Relaxed structures: In4AlN4Sb

In In4AlN4Sb, every Al atom was replaced by B or Ga. Each began in the structure of In4AlN4Sb, and the atoms and the lattice relaxed within its symmetry.

In4AlN4Sb (R3m), unstable to distortion according to a learned potential, relaxed in r2SCAN+rVV10 (VASP):
{"group": "R3m", "cell": {"a": 3.371, "c": 52.878}, "sites": [["Al", "3a", 0, 0, 0.9835], ["In", "3a", 0, 0, 0.2099], ["In", "3a", 0, 0, 0.3687], ["In", "3a", 0, 0, 0.5993], ["In", "3a", 0, 0, 0.8198], ["N", "3a", 0, 0, 0.1694], ["N", "3a", 0, 0, 0.3267], ["N", "3a", 0, 0, 0.5589], ["N", "3a", 0, 0, 0.9483], ["Sb", "3a", 0, 0, 0.7655]]}

In4AlN4Sb (R3m), unstable to distortion according to a learned potential, relaxed in rev-vdW-DF2 (VASP):
{"group": "R3m", "cell": {"a": 3.401, "c": 52.533}, "sites": [["Al", "3a", 0, 0, 0.0156], ["In", "3a", 0, 0, 0.1812], ["In", "3a", 0, 0, 0.4003], ["In", "3a", 0, 0, 0.6296], ["In", "3a", 0, 0, 0.7904], ["N", "3a", 0, 0, 0.0513], ["N", "3a", 0, 0, 0.4413], ["N", "3a", 0, 0, 0.6724], ["N", "3a", 0, 0, 0.8315], ["Sb", "3a", 0, 0, 0.2363]]}

In4BN4Sb (R3m), unstable to distortion according to a learned potential, relaxed in rev-vdW-DF2 (VASP):
{"group": "R3m", "cell": {"a": 3.325, "c": 51.932}, "sites": [["B", "3a", 0, 0, 0.9808], ["In", "3a", 0, 0, 0.2107], ["In", "3a", 0, 0, 0.3662], ["In", "3a", 0, 0, 0.6024], ["In", "3a", 0, 0, 0.8185], ["N", "3a", 0, 0, 0.1699], ["N", "3a", 0, 0, 0.3239], ["N", "3a", 0, 0, 0.5617], ["N", "3a", 0, 0, 0.9527], ["Sb", "3a", 0, 0, 0.7633]]}

In4GaN4Sb (R3m), unstable to distortion according to a learned potential, relaxed in r2SCAN+rVV10 (VASP):
{"group": "R3m", "cell": {"a": 3.397, "c": 52.825}, "sites": [["Ga", "3a", 0, 0, 0.0162], ["In", "3a", 0, 0, 0.1802], ["In", "3a", 0, 0, 0.4011], ["In", "3a", 0, 0, 0.6302], ["In", "3a", 0, 0, 0.7904], ["N", "3a", 0, 0, 0.0526], ["N", "3a", 0, 0, 0.4416], ["N", "3a", 0, 0, 0.6721], ["N", "3a", 0, 0, 0.8309], ["Sb", "3a", 0, 0, 0.2346]]}

In4GaN4Sb (R3m), unstable to distortion according to a learned potential, relaxed in rev-vdW-DF2 (VASP):
{"group": "R3m", "cell": {"a": 3.429, "c": 52.516}, "sites": [["Ga", "3a", 0, 0, 0.0154], ["In", "3a", 0, 0, 0.1811], ["In", "3a", 0, 0, 0.4008], ["In", "3a", 0, 0, 0.6285], ["In", "3a", 0, 0, 0.7906], ["N", "3a", 0, 0, 0.0523], ["N", "3a", 0, 0, 0.4419], ["N", "3a", 0, 0, 0.6713], ["N", "3a", 0, 0, 0.8318], ["Sb", "3a", 0, 0, 0.2364]]}

In4GaN4Sb (R3m), held on the lattice of In4AlN4Sb, relaxed in r2SCAN+rVV10 (VASP):
{"group": "R3m", "cell": {"a": 3.371, "c": 52.879}, "sites": [["Ga", "3a", 0, 0, 0.0161], ["In", "3a", 0, 0, 0.1806], ["In", "3a", 0, 0, 0.4011], ["In", "3a", 0, 0, 0.63], ["In", "3a", 0, 0, 0.7906], ["N", "3a", 0, 0, 0.0524], ["N", "3a", 0, 0, 0.4415], ["N", "3a", 0, 0, 0.6718], ["N", "3a", 0, 0, 0.831], ["Sb", "3a", 0, 0, 0.2348]]}

In4GaN4Sb (R3m), held on the lattice of In4AlN4Sb, relaxed in rev-vdW-DF2 (VASP):
{"group": "R3m", "cell": {"a": 3.401, "c": 52.545}, "sites": [["Ga", "3a", 0, 0, 0.9848], ["In", "3a", 0, 0, 0.2091], ["In", "3a", 0, 0, 0.3716], ["In", "3a", 0, 0, 0.5992], ["In", "3a", 0, 0, 0.8185], ["N", "3a", 0, 0, 0.1682], ["N", "3a", 0, 0, 0.329], ["N", "3a", 0, 0, 0.5582], ["N", "3a", 0, 0, 0.948], ["Sb", "3a", 0, 0, 0.7635]]}
